Relaxed structures: EuFCl

In EuFCl, one Cl atom in 8 was replaced by S, Se or Br. All runs used one cell of 24 atoms, in which the atoms and the lattice relaxed.

EuFCl (P4/nmm), spin-polarized, relaxed in PBEsol:
{"group": "P4/nmm", "origin": 2, "cell": {"a": 4.02, "c": 6.909}, "sites": [["Cl", "2c", 0.25, 0.25, 0.6435], ["Eu", "2c", 0.25, 0.25, 0.2085], ["F", "2a", 0.25, 0.75, 0]]}

S substituting for Cl in EuFCl (P4/nmm), 1 in 8, spin-polarized, relaxed in PBEsol:
{"group": "I4mm", "cell": {"a": 8.011, "c": 13.762}, "sites": [["Cl", "2a", 0, 0, 0.8216], ["Cl", "4b", 0, 0.5, 0.3212], ["Cl", "8c", 0.2461, 0.2461, 0.677], ["Eu", "2a", 0, 0, 0.1083], ["Eu", "2a", 0, 0, 0.6015], ["Eu", "4b", 0, 0.5, 0.1044], ["Eu", "8c", 0.2438, 0.2438, 0.3937], ["F", "8d", 0, 0.2516, 0.0006], ["F", "8d", 0, 0.2542, 0.5025], ["S", "2a", 0, 0, 0.3224]]}

Se substituting for Cl in EuFCl (P4/nmm), 1 in 8, spin-polarized, relaxed in PBEsol:
{"group": "I4mm", "cell": {"a": 8.045, "c": 13.835}, "sites": [["Cl", "2a", 0, 0, 0.8226], ["Cl", "4b", 0, 0.5, 0.3218], ["Cl", "8c", 0.2441, 0.2441, 0.6765], ["Eu", "2a", 0, 0, 0.104], ["Eu", "2a", 0, 0, 0.599], ["Eu", "4b", 0, 0.5, 0.1055], ["Eu", "8c", 0.2468, 0.2468, 0.395], ["F", "8d", 0, 0.2516, 0.0011], ["F", "8d", 0, 0.2562, 0.5023], ["Se", "2a", 0, 0, 0.3198]]}

Br substituting for Cl in EuFCl (P4/nmm), 1 in 8, spin-polarized, relaxed in PBEsol:
{"group": "I4mm", "cell": {"a": 8.068, "c": 13.908}, "sites": [["Br", "2a", 0, 0, 0.319], ["Cl", "2a", 0, 0, 0.8225], ["Cl", "4b", 0, 0.5, 0.3222], ["Cl", "8c", 0.2483, 0.2483, 0.6776], ["Eu", "2a", 0, 0, 0.1008], ["Eu", "2a", 0, 0, 0.6027], ["Eu", "4b", 0, 0.5, 0.105], ["Eu", "8c", 0.248, 0.248, 0.897], ["F", "8d", 0, 0.2502, 0.0005], ["F", "8d", 0, 0.2514, 0.5]]}
